Relaxed structures from a DFT study of Pd on Al's site in Al2O3 (R-3c)

They can include metastable forms, forms that only their symmetry keeps from distorting, and reference structures, such as a clean host or a free molecule. Many lattices were held, and may come from another functional.

A supercell with the defect (31 Al, 48 O and 1 Pd atoms, charge +1), relaxed in r2SCAN:
80
Lattice="-4.7539 -8.2341 0 -9.5079 0 0 -4.7539 -2.7447 -8.6536" pbc="T T T"
Al -14.262 -8.234 -8.42
Al -9.526 -8.204 -8.431
Al -11.85 -4.116 -8.432
Al -7.148 -4.147 -8.431
O -13.354 -9.607 -7.574
O -8.546 -9.526 -7.584
O -11.158 -8.355 -7.566
O -15.905 -8.331 -7.576
O -13.527 -6.76 -7.576
O -8.78 -6.743 -7.576
O -10.959 -5.493 -7.577
O -6.2 -5.484 -7.567
O -13.484 -4.305 -7.583
O -8.785 -4.23 -7.576
O -11.167 -2.625 -7.567
O -6.493 -2.636 -7.585
Al -11.872 -6.861 -6.733
Al -7.138 -6.851 -6.733
Al -9.514 -2.756 -6.732
Pd -4.753 -2.745 -6.657
Al -16.592 -9.565 -6.26
Al -11.944 -9.585 -6.26
Al -14.25 -5.551 -6.26
Al -9.508 -5.489 -6.253
O -14.979 -9.716 -5.406
O -10.292 -9.695 -5.356
O -12.622 -8.115 -5.405
O -7.859 -8.122 -5.407
O -15.186 -6.873 -5.405
O -10.428 -6.86 -5.409
O -12.612 -5.603 -5.407
O -7.86 -5.601 -5.409
O -5.474 -4.064 -5.356
O -10.237 -4.008 -5.41
O -12.76 -2.707 -5.355
O -8.053 -2.745 -5.407
Al -14.262 -8.234 -4.552
Al -9.488 -8.194 -4.548
Al -11.86 -4.154 -4.547
Al -7.175 -4.12 -4.547
Al -11.888 -6.871 -4.086
Al -7.122 -6.86 -4.086
Al -9.514 -2.737 -4.086
Al -4.754 -2.744 -3.985
O -10.96 -8.24 -3.25
O -6.4 -5.371 -3.25
O -6.208 -8.231 -3.24
O -13.532 -6.975 -3.24
O -8.773 -6.968 -3.245
O -11.157 -5.385 -3.245
O -8.594 -4.113 -3.245
O -3.828 -4.123 -3.235
O -11.163 -2.856 -3.25
O -6.411 -2.858 -3.235
O -8.783 -1.259 -3.24
O -4.022 -1.252 -3.235
Al -9.508 -5.489 -2.408
Al -4.752 -5.499 -2.403
Al -7.141 -1.369 -2.404
Al -2.369 -1.366 -2.403
Al -14.262 -8.234 -1.915
Al -9.505 -8.233 -1.916
Al -11.886 -4.12 -1.916
Al -7.133 -4.115 -1.916
O -12.614 -8.347 -1.072
O -7.86 -8.347 -1.085
O -10.232 -6.751 -1.087
O -5.482 -6.752 -1.073
O -12.806 -5.489 -1.085
O -8.054 -5.486 -1.087
O -10.238 -4.233 -1.087
O -5.483 -4.227 -1.084
O -7.859 -2.634 -1.086
O -3.107 -2.636 -1.084
O -10.428 -1.371 -1.072
O -5.672 -1.373 -1.084
Al -11.872 -6.859 -0.265
Al -7.14 -6.852 -0.265
Al -9.512 -2.758 -0.265
Al -4.754 -2.745 -0.238

A supercell with the defect (63 Al, 96 O and 1 Pd atoms, charge +1), relaxed in r2SCAN:
160
Lattice="9.5079 -5.4894 -4.3268 0 10.9788 -4.3268 9.5079 5.4894 4.3268" pbc="T T T"
Pd 9.508 5.489 -6.657
Al 9.519 2.683 -6.262
Al 7.072 6.883 -6.262
Al 11.933 6.902 -6.262
O 8.584 1.362 -5.409
O 6.401 2.634 -5.409
O 11.157 2.634 -5.407
O 8.788 4.17 -5.355
O 6.211 5.489 -5.407
O 11.011 5.526 -5.355
O 4.028 6.749 -5.41
O 8.725 6.772 -5.354
O 13.544 6.753 -5.409
O 11.156 8.345 -5.407
O 6.395 8.353 -5.409
Al 9.51 0.002 -4.564
Al 4.755 8.231 -4.564
Al 14.259 8.235 -4.564
Al 7.086 4.112 -4.542
Al 11.912 4.08 -4.542
Al 9.526 8.276 -4.542
Al 9.487 -2.713 -4.109
Al 7.129 1.368 -4.087
Al 11.884 1.362 -4.086
Al 4.745 5.495 -4.086
Al 14.267 5.49 -4.087
Al 2.415 9.608 -4.109
Al 7.128 9.611 -4.087
Al 11.894 9.611 -4.086
Al 16.622 9.573 -4.109
Al 9.508 5.489 -3.98
O 10.47 -4.035 -3.258
O 7.861 2.861 -3.252
O 12.608 5.377 -3.252
O 8.055 8.23 -3.252
O 0.778 9.419 -3.258
O 17.275 11.085 -3.258
O 7.856 -2.865 -3.239
O 10.234 -1.254 -3.248
O 8.052 0 -3.246
O 12.806 0.001 -3.246
O 5.483 1.263 -3.247
O 10.235 1.264 -3.246
O 12.612 2.85 -3.242
O 3.106 2.856 -3.245
O 5.67 4.121 -3.242
O 10.434 4.111 -3.231
O 15.181 4.117 -3.247
O 3.105 5.377 -3.246
O 7.851 5.377 -3.231
O 5.484 6.972 -3.246
O 10.239 6.981 -3.231
O 14.99 6.973 -3.246
O 3.305 8.232 -3.248
O 12.804 8.232 -3.246
O 17.569 8.236 -3.239
O 5.482 9.495 -3.246
O 10.242 9.498 -3.242
O 14.985 9.49 -3.248
O 3.099 11.097 -3.239
O 7.86 11.089 -3.247
O 12.612 11.09 -3.246
Al 7.131 -1.365 -2.405
Al 11.882 -1.359 -2.406
Al 4.752 2.744 -2.405
Al 9.506 2.736 -2.393
Al 14.263 2.743 -2.405
Al 2.39 6.858 -2.406
Al 7.124 6.868 -2.393
Al 11.894 6.864 -2.393
Al 16.633 6.858 -2.405
Al 4.76 10.975 -2.405
Al 9.508 10.98 -2.405
Al 14.252 10.969 -2.406
Al 4.759 0 -1.929
Al 9.507 0.003 -1.923
Al 14.259 0.001 -1.926
Al 2.379 4.12 -1.926
Al 7.129 4.118 -1.906
Al 11.885 4.115 -1.906
Al 16.636 4.122 -1.929
Al 4.757 8.234 -1.923
Al 9.51 8.235 -1.906
Al 14.26 8.232 -1.923
Al 7.128 12.347 -1.929
Al 11.886 12.348 -1.926
O 3.837 -1.371 -1.083
O 8.588 -1.371 -1.082
O 13.339 -1.374 -1.083
O 1.647 -0.111 -1.07
O 6.404 -0.111 -1.084
O 11.155 -0.112 -1.083
O 15.907 -0.113 -1.088
O 4.033 1.483 -1.086
O 8.778 1.485 -1.083
O 13.533 1.485 -1.083
O 18.288 1.482 -1.07
O 1.456 2.749 -1.088
O 6.212 2.744 -1.083
O 10.963 2.743 -1.077
O 15.715 2.751 -1.085
O 4.027 4.006 -1.083
O 8.78 4.007 -1.079
O 13.533 4.008 -1.082
O 18.284 4.009 -1.083
O 1.649 5.603 -1.083
O 6.402 5.603 -1.077
O 11.155 5.601 -1.079
O 15.909 5.602 -1.084
O 3.833 6.863 -1.083
O 8.588 6.861 -1.079
O 13.341 6.86 -1.083
O 6.404 8.124 -1.083
O 11.159 8.122 -1.077
O 4.026 9.716 -1.082
O 8.778 9.716 -1.083
O 13.535 9.717 -1.083
O 6.21 10.977 -1.084
O 10.964 10.977 -1.083
O 8.776 12.234 -1.085
O 6.402 13.83 -1.083
O 11.16 13.833 -1.088
O 8.588 15.097 -1.07
Al 2.393 1.378 -0.269
Al 16.625 1.384 -0.269
Al 9.505 13.706 -0.269
Al 7.132 1.371 -0.242
Al 11.884 1.372 -0.241
Al 4.754 5.49 -0.241
Al 9.508 5.489 -0.232
Al 14.263 5.491 -0.242
Al 7.129 9.606 -0.242
Al 11.886 9.606 -0.241
Al 4.763 2.75 0.236
Al 9.508 2.744 0.245
Al 14.253 2.75 0.236
Al 7.13 6.862 0.245
Al 11.885 6.863 0.245
Al 9.507 10.968 0.236
O 5.674 1.372 1.079
O 10.428 1.371 1.082
O 15.17 1.372 1.078
O 3.112 2.645 1.078
O 7.859 2.634 1.083
O 12.612 2.634 1.08
O 5.483 4.229 1.08
O 10.234 4.228 1.087
O 14.991 4.228 1.079
O 8.053 5.491 1.087
O 12.805 5.489 1.084
O 10.237 6.749 1.087
O 5.481 6.752 1.082
O 7.859 8.345 1.083
O 10.429 9.605 1.08
O 7.859 10.868 1.079
O 10.242 12.451 1.078
Al 7.129 4.119 1.914
Al 11.884 4.115 1.914
Al 9.51 8.234 1.914
Al 9.508 5.489 2.408

A supercell with the defect (31 Al, 48 O and 1 Pd atoms, charge +1), relaxed in HSE06:
80
Lattice="-4.7509 -8.2288 0 -9.5018 0 0 -4.7509 -2.7429 -8.6486" pbc="T T T"
Al -14.253 -8.229 -8.413
Al -9.519 -8.202 -8.424
Al -11.846 -4.113 -8.424
Al -7.141 -4.142 -8.424
O -13.343 -9.602 -7.571
O -8.551 -9.534 -7.576
O -15.897 -8.328 -7.571
O -11.151 -8.35 -7.563
O -13.518 -6.753 -7.572
O -8.775 -6.739 -7.571
O -10.952 -5.488 -7.572
O -6.196 -5.482 -7.563
O -13.483 -4.286 -7.575
O -8.778 -4.228 -7.57
O -11.159 -2.623 -7.563
O -6.471 -2.636 -7.576
Al -11.865 -6.856 -6.73
Al -7.134 -6.847 -6.73
Al -9.507 -2.755 -6.73
Pd -4.751 -2.744 -6.643
Al -16.581 -9.559 -6.257
Al -11.936 -9.579 -6.257
Al -14.241 -5.547 -6.257
Al -9.502 -5.486 -6.248
O -14.969 -9.71 -5.403
O -10.278 -9.696 -5.363
O -12.614 -8.11 -5.402
O -7.854 -8.117 -5.405
O -15.176 -6.868 -5.402
O -10.421 -6.857 -5.406
O -12.604 -5.599 -5.404
O -7.854 -5.598 -5.406
O -5.468 -4.053 -5.363
O -10.231 -4.005 -5.407
O -12.761 -2.709 -5.362
O -8.048 -2.743 -5.404
Al -14.253 -8.229 -4.551
Al -9.482 -8.191 -4.546
Al -11.854 -4.151 -4.546
Al -7.17 -4.117 -4.546
Al -11.88 -6.867 -4.082
Al -7.117 -6.855 -4.082
Al -9.509 -2.736 -4.082
Al -4.751 -2.743 -3.975
O -10.952 -8.235 -3.249
O -6.204 -8.226 -3.239
O -13.524 -6.971 -3.238
O -8.767 -6.964 -3.242
O -11.15 -5.381 -3.242
O -6.396 -5.366 -3.249
O -8.588 -4.11 -3.243
O -3.826 -4.121 -3.234
O -11.157 -2.855 -3.249
O -6.407 -2.855 -3.233
O -8.778 -1.258 -3.239
O -4.019 -1.252 -3.234
Al -9.502 -5.486 -2.407
Al -4.751 -5.497 -2.402
Al -7.136 -1.367 -2.402
Al -2.366 -1.366 -2.402
Al -14.253 -8.229 -1.914
Al -9.499 -8.228 -1.913
Al -11.878 -4.118 -1.913
Al -7.129 -4.112 -1.913
O -12.605 -8.342 -1.073
O -7.853 -8.342 -1.082
O -10.225 -6.747 -1.086
O -5.479 -6.747 -1.074
O -12.799 -5.486 -1.082
O -8.049 -5.482 -1.086
O -10.231 -4.231 -1.086
O -5.479 -4.225 -1.083
O -7.854 -2.631 -1.083
O -3.105 -2.635 -1.083
O -10.422 -1.371 -1.073
O -5.669 -1.372 -1.083
Al -11.865 -6.855 -0.265
Al -7.134 -6.848 -0.265
Al -9.506 -2.755 -0.265
Al -4.751 -2.743 -0.238

A supercell with the defect (31 Al, 48 O and 1 Pd atoms, charge +1), relaxed in PBEsol:
80
Lattice="-4.7727 -8.2666 0 -9.5455 0 0 -4.7727 -2.7555 -8.6721" pbc="T T T"
Al -14.319 -8.267 -8.436
Al -9.564 -8.239 -8.444
Al -7.174 -4.162 -8.444
Al -11.899 -4.131 -8.445
O -13.402 -9.646 -7.592
O -8.584 -9.572 -7.595
O -15.971 -8.367 -7.593
O -11.203 -8.389 -7.583
O -13.581 -6.782 -7.594
O -8.816 -6.768 -7.592
O -11.001 -5.514 -7.593
O -6.223 -5.507 -7.583
O -13.543 -4.315 -7.594
O -8.82 -4.248 -7.591
O -11.211 -2.633 -7.584
O -6.509 -2.645 -7.595
Al -11.919 -6.888 -6.75
Al -7.166 -6.878 -6.75
Al -9.551 -2.767 -6.75
Pd -4.772 -2.756 -6.666
Al -16.661 -9.605 -6.272
Al -11.988 -9.625 -6.271
Al -14.307 -5.569 -6.271
Al -9.546 -5.511 -6.264
O -15.037 -9.757 -5.419
O -10.328 -9.739 -5.369
O -7.888 -8.152 -5.419
O -12.671 -8.146 -5.418
O -15.247 -6.9 -5.418
O -10.471 -6.888 -5.42
O -12.661 -5.628 -5.418
O -7.89 -5.625 -5.421
O -5.492 -4.075 -5.369
O -10.277 -4.022 -5.422
O -8.088 -2.755 -5.418
O -12.817 -2.718 -5.368
Al -14.318 -8.267 -4.566
Al -9.524 -8.228 -4.561
Al -11.909 -4.171 -4.561
Al -7.204 -4.135 -4.561
Al -11.935 -6.899 -4.092
Al -7.149 -6.886 -4.092
Al -9.553 -2.748 -4.092
Al -4.773 -2.755 -3.991
O -11.001 -8.275 -3.26
O -8.808 -6.997 -3.251
O -11.203 -5.405 -3.251
O -6.426 -5.388 -3.26
O -8.627 -4.129 -3.251
O -11.21 -2.869 -3.259
O -6.231 -8.264 -3.248
O -13.586 -7.004 -3.247
O -3.841 -4.141 -3.242
O -6.438 -2.87 -3.242
O -8.82 -1.263 -3.248
O -4.038 -1.255 -3.242
Al -9.545 -5.511 -2.416
Al -4.772 -5.522 -2.411
Al -7.169 -1.374 -2.411
Al -2.378 -1.372 -2.411
Al -14.318 -8.267 -1.917
Al -9.541 -8.266 -1.917
Al -11.934 -4.137 -1.916
Al -7.162 -4.13 -1.917
O -12.662 -8.382 -1.075
O -7.888 -8.382 -1.085
O -10.271 -6.777 -1.09
O -5.503 -6.777 -1.076
O -12.86 -5.512 -1.084
O -8.088 -5.507 -1.089
O -10.278 -4.252 -1.09
O -5.504 -4.246 -1.087
O -7.89 -2.641 -1.086
O -3.118 -2.646 -1.087
O -10.472 -1.377 -1.075
O -5.696 -1.378 -1.087
Al -11.919 -6.888 -0.268
Al -7.166 -6.879 -0.268
Al -9.551 -2.768 -0.268
Al -4.773 -2.756 -0.242
